Relaxed structures from a DFT study of Si (Fd-3m) with In on 3.12% of the Si sites (1.5×10²¹ cm⁻³); periodic array of neutral dopants, at the undoped r2SCAN lattice

They can include metastable forms, forms that only their symmetry keeps from distorting, and reference structures, such as a clean host or a free molecule. Many lattices were held, and may come from another functional.

A doped cell (InSi31), relaxed in r2SCAN on the undoped crystal's lattice:
{"group": "I-43m", "cell": {"a": 10.889}, "sites": [["In", "2a", 0, 0, 0], ["Si", "6b", 0, 0, 0.5], ["Si", "8c", 0.1337, 0.1337, 0.8663], ["Si", "24g", 0.0007, 0.2523, 0.7477], ["Si", "24g", 0.1234, 0.1234, 0.3748]]}
